Relaxed structures: In6GaAs6Sb

In In6GaAs6Sb, one As atom in 18 (site 2 of 6) was replaced by Si or Te. All runs used one cell of 42 atoms, in which the atoms and the lattice relaxed.

In6GaAs6Sb (Cm), relaxed in r2SCAN (our DFT code):
{"group": "Cm", "cell": {"a": 18.9, "b": 4.312, "c": 10.588, "beta": 112.17}, "sites": [["As", "2a", 0.0787, 0.5, 0.7145], ["As", "2a", 0.1482, 0, 0.427], ["As", "2a", 0.217, 0.5, 0.1294], ["As", "2a", 0.2736, 0, 0.8602], ["As", "2a", 0.3566, 0.5, 0.5737], ["As", "2a", 0.4301, 0, 0.2972], ["Ga", "2a", 0.2105, 0.5, 0.8901], ["In", "2a", 0.0025, 0, 0.7375], ["In", "2a", 0.0767, 0.5, 0.4622], ["In", "2a", 0.1497, 0, 0.1786], ["In", "2a", 0.2876, 0, 0.6184], ["In", "2a", 0.3561, 0.5, 0.3233], ["In", "2a", 0.4158, 0, 0.0404], ["Sb", "2a", 0.497, 0.5, 0.9976]]}

In6GaAs6Sb (Cm), relaxed in PBEsol (our DFT code):
{"group": "Cm", "cell": {"a": 18.822, "b": 4.297, "c": 10.543, "beta": 112.17}, "sites": [["As", "2a", 0.0785, 0.5, 0.7143], ["As", "2a", 0.1484, 0, 0.4271], ["As", "2a", 0.2169, 0.5, 0.1294], ["As", "2a", 0.2736, 0, 0.8604], ["As", "2a", 0.3565, 0.5, 0.5737], ["As", "2a", 0.4302, 0, 0.2975], ["Ga", "2a", 0.2106, 0.5, 0.8899], ["In", "2a", 0.0025, 0, 0.7372], ["In", "2a", 0.0768, 0.5, 0.4621], ["In", "2a", 0.1497, 0, 0.1785], ["In", "2a", 0.2877, 0, 0.6189], ["In", "2a", 0.356, 0.5, 0.3232], ["In", "2a", 0.4158, 0, 0.0405], ["Sb", "2a", 0.4969, 0.5, 0.9975]]}

In6GaAs6Sb (Cm), relaxed in vdW-DF3-opt1 (Quantum ESPRESSO):
{"group": "Cm", "cell": {"a": 18.896, "b": 4.314, "c": 10.583, "beta": 112.18}, "sites": [["As", "2a", 0.0784, 0.5, 0.7142], ["As", "2a", 0.1484, 0, 0.4271], ["As", "2a", 0.2168, 0.5, 0.1294], ["As", "2a", 0.2737, 0, 0.8606], ["As", "2a", 0.3565, 0.5, 0.5737], ["As", "2a", 0.4302, 0, 0.2975], ["Ga", "2a", 0.2106, 0.5, 0.8899], ["In", "2a", 0.0025, 0, 0.7375], ["In", "2a", 0.0768, 0.5, 0.462], ["In", "2a", 0.1494, 0, 0.1781], ["In", "2a", 0.2878, 0, 0.6191], ["In", "2a", 0.3559, 0.5, 0.3231], ["In", "2a", 0.4161, 0, 0.0405], ["Sb", "2a", 0.4968, 0.5, 0.9974]]}

In6GaAs6Sb (Cm), relaxed in r2SCAN+D3(BJ) (our DFT code):
{"group": "Cm", "cell": {"a": 18.8, "b": 4.291, "c": 10.532, "beta": 112.18}, "sites": [["As", "2a", 0.0787, 0.5, 0.7144], ["As", "2a", 0.1484, 0, 0.427], ["As", "2a", 0.217, 0.5, 0.1291], ["As", "2a", 0.2734, 0, 0.8603], ["As", "2a", 0.3565, 0.5, 0.5738], ["As", "2a", 0.4302, 0, 0.2976], ["Ga", "2a", 0.2105, 0.5, 0.8899], ["In", "2a", 0.0026, 0, 0.7373], ["In", "2a", 0.0768, 0.5, 0.4621], ["In", "2a", 0.1497, 0, 0.1784], ["In", "2a", 0.2877, 0, 0.6189], ["In", "2a", 0.356, 0.5, 0.3233], ["In", "2a", 0.4157, 0, 0.0405], ["Sb", "2a", 0.4969, 0.5, 0.9975]]}

In6GaAs6Sb (Cm), relaxed in HSE06 (our DFT code):
{"group": "Cm", "cell": {"a": 18.825, "b": 4.321, "c": 10.565, "beta": 112.11}, "sites": [["As", "2a", 0.0781, 0.5, 0.7145], ["As", "2a", 0.1478, 0, 0.427], ["As", "2a", 0.2168, 0.5, 0.1303], ["As", "2a", 0.274, 0, 0.8603], ["As", "2a", 0.3566, 0.5, 0.5737], ["As", "2a", 0.4298, 0, 0.2964], ["Ga", "2a", 0.2107, 0.5, 0.8902], ["In", "2a", 0.0026, 0, 0.7386], ["In", "2a", 0.0764, 0.5, 0.4623], ["In", "2a", 0.1494, 0, 0.1782], ["In", "2a", 0.2875, 0, 0.6179], ["In", "2a", 0.3565, 0.5, 0.3232], ["In", "2a", 0.417, 0, 0.0397], ["Sb", "2a", 0.4967, 0.5, 0.9979]]}

Si substituting for As (site 2 of 6) in In6GaAs6Sb (Cm), 1 in 18, relaxed in r2SCAN (our DFT code):
42
Lattice="3.9845 0 -9.7923 9.4386 -6.4519 -0.0099 -9.4386 -6.4519 0.0099" pbc="T T T"
In 2.225 -10.738 -9.399
In 2.225 -6.467 -9.399
In 2.233 -2.151 -9.396
As -1.865 -8.603 -8.53
As 7.561 -6.452 -8.518
As -1.877 -4.301 -8.508
In 6.094 -8.603 -8.027
In -3.342 -6.461 -8.029
In 6.096 -4.292 -8.039
As 1.475 -10.735 -6.892
As 1.475 -6.47 -6.892
As 1.485 -2.151 -6.882
In -0.077 -8.603 -6.552
In 9.425 -6.442 -6.624
In -0.013 -4.311 -6.614
As 5.066 -8.603 -5.6
As -4.355 -6.438 -5.593
As 5.084 -4.315 -5.603
In 3.574 -10.759 -5.264
In 3.574 -6.446 -5.264
In 3.61 -2.151 -5.28
Si -1.01 -8.603 -4.164
As 8.418 -6.449 -4.178
As -1.021 -4.304 -4.168
In 6.999 -4.236 -3.75
In 6.955 -8.603 -3.747
In -2.44 -6.517 -3.741
As 2.624 -10.742 -2.781
As 2.624 -6.463 -2.781
As 2.625 -2.151 -2.809
In 1.05 -8.603 -2.638
In -8.34 -6.447 -2.58
In 1.098 -4.306 -2.59
As 5.72 -8.603 -1.374
As -3.716 -6.446 -1.378
As 5.723 -4.307 -1.388
Ga -5.023 -8.603 -1.078
Ga 4.415 -6.444 -1.07
Ga -5.024 -4.31 -1.06
Sb -0.02 -8.603 -0.036
Sb 9.397 -6.445 -0.044
Sb -0.041 -4.309 -0.034

Si substituting for As (site 2 of 6) in In6GaAs6Sb (Cm), 1 in 18, relaxed in PBEsol (our DFT code):
42
Lattice="3.9865 0 -9.7674 9.4314 -6.4161 -0.0147 -9.4314 -6.4161 0.0147" pbc="T T T"
In 2.226 -10.677 -9.373
In 2.226 -6.432 -9.373
In 2.233 -2.139 -9.367
As -1.86 -8.555 -8.506
As 7.56 -6.416 -8.499
As -1.871 -4.278 -8.484
In 6.096 -8.555 -8.005
In -3.335 -6.425 -8.005
In 6.096 -4.268 -8.02
As 1.48 -10.672 -6.872
As 1.48 -6.438 -6.872
As 1.487 -2.139 -6.86
In 9.418 -6.404 -6.613
In -0.014 -4.289 -6.598
In -0.078 -8.555 -6.54
As 5.07 -8.555 -5.585
As -4.344 -6.402 -5.576
As 5.087 -4.291 -5.59
In 3.608 -2.139 -5.269
In 3.571 -10.698 -5.249
In 3.571 -6.412 -5.249
Si -1.006 -8.555 -4.157
As 8.415 -6.409 -4.172
As -1.017 -4.285 -4.158
In 6.949 -8.555 -3.734
In -2.448 -6.48 -3.723
In 6.983 -4.214 -3.737
As 2.624 -10.681 -2.775
As 2.624 -6.429 -2.775
As 2.627 -2.139 -2.807
In 1.048 -8.555 -2.634
In -8.333 -6.412 -2.572
In 1.098 -4.281 -2.587
As 5.72 -8.555 -1.372
As -3.711 -6.411 -1.372
As 5.72 -4.282 -1.387
Ga -5.016 -8.555 -1.074
Ga 4.415 -6.41 -1.069
Ga -5.016 -4.283 -1.054
Sb 9.394 -6.409 -0.051
Sb -0.012 -8.555 -0.039
Sb -0.037 -4.285 -0.037

Si substituting for As (site 2 of 6) in In6GaAs6Sb (Cm), 1 in 18, relaxed in vdW-DF3-opt1 (Quantum ESPRESSO):
42
Lattice="4.0016 0 -9.8051 9.4663 -6.4424 -0.0151 -9.4663 -6.4424 0.0151" pbc="T T T"
In 2.241 -10.72 -9.41
In 2.241 -6.46 -9.41
In 2.248 -2.147 -9.402
As -1.868 -8.59 -8.538
As 7.587 -6.441 -8.531
As -1.879 -4.296 -8.516
In 6.114 -4.286 -8.056
In 6.116 -8.59 -8.04
In -3.352 -6.452 -8.041
As 1.485 -10.714 -6.899
As 1.485 -6.466 -6.899
As 1.492 -2.147 -6.886
In -0.082 -8.59 -6.563
In 9.453 -6.43 -6.639
In -0.013 -4.308 -6.623
As 5.09 -8.59 -5.608
As -4.358 -6.428 -5.597
As 5.108 -4.309 -5.612
In 3.584 -10.741 -5.269
In 3.584 -6.438 -5.269
In 3.623 -2.147 -5.291
Si -1.009 -8.59 -4.172
As 8.446 -6.434 -4.188
As -1.021 -4.303 -4.173
In 6.974 -8.59 -3.747
In -2.456 -6.509 -3.735
In 7.01 -4.229 -3.75
As 2.633 -10.724 -2.786
As 2.633 -6.456 -2.786
As 2.637 -2.147 -2.818
In 1.048 -8.59 -2.643
In -8.365 -6.439 -2.579
In 1.101 -4.298 -2.594
As 5.744 -8.59 -1.375
As -3.722 -6.437 -1.376
As 5.744 -4.3 -1.391
Ga -5.034 -8.59 -1.077
Ga 4.432 -6.437 -1.073
Ga -5.034 -4.3 -1.058
Sb 9.426 -6.435 -0.053
Sb -0.014 -8.59 -0.04
Sb -0.04 -4.303 -0.038

Si substituting for As (site 2 of 6) in In6GaAs6Sb (Cm), 1 in 18, relaxed in r2SCAN+D3(BJ) (our DFT code):
42
Lattice="3.9675 0 -9.7444 9.3969 -6.4161 -0.0104 -9.3969 -6.4161 0.0104" pbc="T T T"
In 2.212 -10.678 -9.353
In 2.212 -6.432 -9.353
In 2.22 -2.139 -9.347
As -1.855 -8.555 -8.491
As 7.53 -6.416 -8.478
As -1.867 -4.277 -8.468
In 6.068 -8.555 -7.987
In -3.326 -6.426 -7.99
In 6.071 -4.268 -8
As 1.469 -10.674 -6.856
As 1.469 -6.436 -6.856
As 1.479 -2.139 -6.844
In 9.382 -6.406 -6.591
In -0.015 -4.288 -6.581
In -0.08 -8.555 -6.521
As 5.046 -8.555 -5.572
As -4.332 -6.402 -5.566
As 5.065 -4.292 -5.576
In 3.598 -2.139 -5.256
In 3.559 -10.699 -5.239
In 3.559 -6.41 -5.239
As 8.379 -6.413 -4.157
Si -1.007 -8.555 -4.142
As -1.018 -4.281 -4.147
In 6.924 -8.555 -3.724
In -2.43 -6.481 -3.717
In 6.967 -4.213 -3.728
As 2.614 -10.682 -2.768
As 2.614 -6.428 -2.768
As 2.615 -2.139 -2.797
In 1.047 -8.555 -2.629
In -8.302 -6.411 -2.57
In 1.095 -4.282 -2.58
As 5.692 -8.555 -1.366
As -3.702 -6.41 -1.371
As 5.694 -4.283 -1.381
Ga -5.001 -8.555 -1.075
Ga 4.395 -6.408 -1.066
Ga -5.002 -4.285 -1.056
Sb -0.017 -8.555 -0.038
Sb 9.357 -6.409 -0.046
Sb -0.04 -4.285 -0.035

Si substituting for As (site 2 of 6) in In6GaAs6Sb (Cm), 1 in 18, relaxed in HSE06 (our DFT code):
42
Lattice="3.9828 0 -9.8023 9.4488 -6.4499 -0.0041 -9.4488 -6.4499 0.0041" pbc="T T T"
In 2.225 -10.735 -9.416
In 2.225 -6.464 -9.416
In 2.233 -2.15 -9.409
As -1.875 -8.6 -8.53
As 7.563 -6.449 -8.518
As -1.886 -4.301 -8.514
In 6.094 -8.6 -8.03
In -3.355 -6.459 -8.035
In 6.094 -4.291 -8.039
As 1.476 -10.733 -6.906
As 1.476 -6.467 -6.906
As 1.484 -2.15 -6.897
In -0.074 -8.6 -6.567
In 9.432 -6.442 -6.63
In -0.017 -4.308 -6.625
As 5.065 -8.6 -5.602
As -4.37 -6.437 -5.599
As 5.079 -4.313 -5.603
In 3.568 -10.755 -5.267
In 3.568 -6.445 -5.267
In 3.601 -2.15 -5.28
Si -1.009 -8.6 -4.168
As 8.429 -6.447 -4.181
As -1.02 -4.303 -4.177
In 6.959 -8.6 -3.754
In -2.448 -6.513 -3.757
In 7.001 -4.237 -3.761
As 2.621 -10.74 -2.782
As 2.621 -6.46 -2.782
As 2.62 -2.15 -2.807
In 1.05 -8.6 -2.638
In -8.357 -6.445 -2.585
In 1.092 -4.305 -2.589
As 5.736 -8.6 -1.376
As -3.712 -6.446 -1.385
As 5.737 -4.304 -1.389
Ga -5.028 -8.6 -1.08
Ga 4.421 -6.442 -1.069
Ga -5.028 -4.308 -1.065
Sb -0.015 -8.6 -0.033
Sb 9.413 -6.443 -0.034
Sb -0.036 -4.306 -0.03

Te substituting for As (site 2 of 6) in In6GaAs6Sb (Cm), 1 in 18, relaxed in r2SCAN (our DFT code):
42
Lattice="4.0021 0.0125 -9.841 9.4681 -6.5189 -0.0067 -9.4945 -6.5572 0.0125" pbc="T T T"
Sb 3.922 -8.711 -9.819
In 2.265 -10.918 -9.463
In 2.274 -6.498 -9.464
In 2.244 -2.17 -9.439
As -1.938 -8.718 -8.592
As 7.571 -6.532 -8.567
As -1.906 -4.347 -8.559
In 6.11 -8.696 -8.059
In -3.356 -6.518 -8.079
In 6.13 -4.355 -8.09
As 1.475 -10.926 -6.936
In 0.066 -8.712 -6.881
As 1.484 -6.504 -6.938
As 1.473 -2.177 -6.915
In 9.44 -6.525 -6.68
In -0.037 -4.341 -6.672
As -4.437 -6.541 -5.654
As 5.048 -4.356 -5.664
As 5.081 -8.708 -5.621
In 3.575 -10.865 -5.298
In 3.584 -6.545 -5.299
In 3.583 -2.167 -5.287
Te -1.037 -8.722 -4.194
As 8.468 -6.549 -4.203
As -1.008 -4.335 -4.195
In 6.965 -8.699 -3.744
In -2.653 -6.347 -3.723
In 6.832 -4.531 -3.734
As 2.64 -10.924 -2.797
As 2.648 -6.499 -2.798
As 2.616 -2.173 -2.814
In -8.393 -6.553 -2.552
In 1.093 -4.345 -2.562
In 1.261 -8.709 -2.42
As 5.73 -8.709 -1.369
As -3.764 -6.543 -1.327
As 5.72 -4.356 -1.337
Ga -5.068 -8.725 -1.096
Ga 4.447 -6.535 -1.065
Ga -5.03 -4.36 -1.057
Sb 9.425 -6.549 -0.023
Sb -0.052 -4.341 -0.014

Te substituting for As (site 2 of 6) in In6GaAs6Sb (Cm), 1 in 18, relaxed in PBEsol (our DFT code):
42
Lattice="3.9845 0.0018 -9.7953 9.4379 -6.5106 -0.009 -9.4416 -6.5161 0.0098" pbc="T T T"
Sb 3.916 -8.684 -9.778
In 2.273 -10.885 -9.419
In 2.275 -6.482 -9.419
In 2.235 -2.17 -9.393
As -1.918 -8.685 -8.555
As 7.547 -6.524 -8.532
As -1.892 -4.329 -8.522
In 6.112 -4.357 -8.056
In 6.097 -8.681 -8.029
In -3.328 -6.495 -8.046
As 1.487 -10.888 -6.903
As 1.488 -6.48 -6.903
As 1.469 -2.171 -6.878
In 0.079 -8.684 -6.848
In 9.407 -6.522 -6.651
In -0.032 -4.33 -6.642
As 5.079 -8.683 -5.598
As -4.403 -6.51 -5.631
As 5.037 -4.346 -5.641
In 3.585 -10.835 -5.28
In 3.586 -6.531 -5.28
In 3.575 -2.169 -5.265
Te -1.019 -8.685 -4.176
As 8.442 -6.538 -4.184
As -0.997 -4.316 -4.175
In 6.953 -8.682 -3.725
In -2.625 -6.329 -3.705
In 6.815 -4.524 -3.714
As 2.645 -10.889 -2.794
As 2.646 -6.478 -2.794
As 2.605 -2.17 -2.805
In 1.096 -4.336 -2.553
In -8.344 -6.519 -2.544
In 1.267 -8.683 -2.418
As 5.718 -8.683 -1.365
As -3.739 -6.511 -1.319
As 5.701 -4.345 -1.328
Ga -5.032 -8.686 -1.095
Ga 4.438 -6.519 -1.067
Ga -5.001 -4.336 -1.058
Sb 9.393 -6.537 -0.025
Sb -0.047 -4.318 -0.016

Te substituting for As (site 2 of 6) in In6GaAs6Sb (Cm), 1 in 18, relaxed in vdW-DF3-opt1 (Quantum ESPRESSO):
42
Lattice="4.0016 0.0169 -9.8325 9.4601 -6.5132 -0.0065 -9.4956 -6.5648 0.0145" pbc="T T T"
Sb 3.91 -8.71 -9.811
In 2.274 -6.495 -9.451
In 2.262 -10.919 -9.449
In 2.243 -2.167 -9.426
As -1.949 -8.719 -8.582
As 7.56 -6.528 -8.562
As -1.912 -4.346 -8.554
In 6.097 -8.689 -8.058
In -3.359 -6.516 -8.074
In 6.125 -4.349 -8.086
As 1.467 -10.929 -6.923
In 0.059 -8.711 -6.871
As 1.48 -6.502 -6.926
As 1.471 -2.176 -6.901
In 9.429 -6.517 -6.676
In -0.043 -4.339 -6.667
As 5.047 -4.352 -5.661
As 5.081 -8.706 -5.614
As -4.435 -6.547 -5.649
In 3.574 -10.862 -5.295
In 3.586 -6.543 -5.297
In 3.586 -2.162 -5.283
Te -1.044 -8.725 -4.188
As 8.46 -6.544 -4.198
As -1.01 -4.337 -4.189
In 6.963 -8.694 -3.732
In -2.65 -6.353 -3.713
In 6.832 -4.52 -3.724
As 2.628 -10.925 -2.8
As 2.639 -6.496 -2.802
As 2.609 -2.171 -2.814
In 1.089 -4.342 -2.558
In -8.395 -6.556 -2.546
In 1.249 -8.706 -2.42
As 5.722 -8.708 -1.365
As -3.767 -6.551 -1.318
As 5.715 -4.352 -1.329
Ga -5.073 -8.729 -1.094
Ga 4.439 -6.532 -1.07
Ga -5.032 -4.365 -1.061
Sb -0.058 -4.341 -0.013
Sb -0.045 -0.036 -0.016

Te substituting for As (site 2 of 6) in In6GaAs6Sb (Cm), 1 in 18, relaxed in r2SCAN+D3(BJ) (our DFT code):
42
Lattice="3.9812 -0.0007 -9.7907 9.4322 -6.5065 -0.0098 -9.4309 -6.5045 0.0094" pbc="T T T"
Sb 3.918 -8.674 -9.774
In 2.273 -10.874 -9.417
In 2.273 -6.475 -9.417
In 2.233 -2.169 -9.391
As -1.91 -8.674 -8.554
As 7.545 -6.519 -8.53
As -1.887 -4.324 -8.52
In 6.108 -4.356 -8.052
In 6.097 -8.675 -8.023
In -3.323 -6.488 -8.043
As 1.489 -10.875 -6.901
As 1.489 -6.473 -6.901
As 1.47 -2.169 -6.876
In 0.082 -8.674 -6.849
In 9.401 -6.519 -6.649
In -0.031 -4.325 -6.64
As 5.077 -8.674 -5.595
As -4.397 -6.499 -5.629
As 5.035 -4.343 -5.638
In 3.583 -10.824 -5.277
In 3.583 -6.525 -5.277
In 3.571 -2.169 -5.262
Te -1.014 -8.674 -4.175
As 8.437 -6.532 -4.184
As -0.995 -4.311 -4.174
In 6.949 -8.675 -3.723
In -2.625 -6.316 -3.702
In 6.806 -4.527 -3.712
As 2.651 -10.877 -2.79
As 2.65 -6.472 -2.79
As 2.609 -2.169 -2.802
In 1.099 -4.333 -2.554
In -8.333 -6.51 -2.545
In 1.274 -8.675 -2.414
As 5.714 -8.674 -1.366
As -3.735 -6.501 -1.32
As 5.696 -4.341 -1.33
Ga -5.023 -8.673 -1.096
Ga 4.438 -6.513 -1.065
Ga -4.994 -4.329 -1.056
Sb 9.388 -6.531 -0.028
Sb -0.043 -4.312 -0.018

Te substituting for As (site 2 of 6) in In6GaAs6Sb (Cm), 1 in 18, relaxed in HSE06 (our DFT code):
42
Lattice="4.0025 0.0012 -9.8573 9.4867 -6.5284 -0.0069 -9.4895 -6.5324 0.0075" pbc="T T T"
Sb 3.946 -8.707 -9.838
In 2.291 -10.913 -9.487
In 2.292 -6.5 -9.487
In 2.257 -2.176 -9.462
As -1.928 -8.707 -8.601
As 7.583 -6.54 -8.574
As -1.904 -4.342 -8.567
In 6.122 -8.705 -8.068
In -3.355 -6.513 -8.088
In 6.133 -4.369 -8.095
As 1.497 -10.914 -6.963
As 1.498 -6.5 -6.963
In 0.079 -8.707 -6.896
As 1.48 -2.177 -6.94
In 9.457 -6.54 -6.695
In -0.03 -4.341 -6.688
As -4.435 -6.526 -5.66
As 5.054 -4.358 -5.667
As 5.093 -8.706 -5.628
In 3.586 -10.864 -5.306
In 3.587 -6.548 -5.306
In 3.576 -2.176 -5.292
Te -1.019 -8.708 -4.21
As 8.488 -6.554 -4.216
As -0.999 -4.328 -4.209
In 6.983 -8.705 -3.76
In -2.643 -6.341 -3.74
In 6.846 -4.541 -3.747
As 2.654 -10.916 -2.804
As 2.655 -6.498 -2.805
As 2.617 -2.176 -2.817
In -8.396 -6.536 -2.56
In 1.093 -4.348 -2.567
In 1.266 -8.706 -2.429
As 5.764 -8.706 -1.377
As -3.742 -6.525 -1.337
As 5.746 -4.359 -1.344
Ga -5.053 -8.708 -1.1
Ga 4.463 -6.537 -1.067
Ga -5.024 -4.346 -1.06
Sb 9.451 -6.552 -0.021
Sb -0.037 -4.331 -0.014
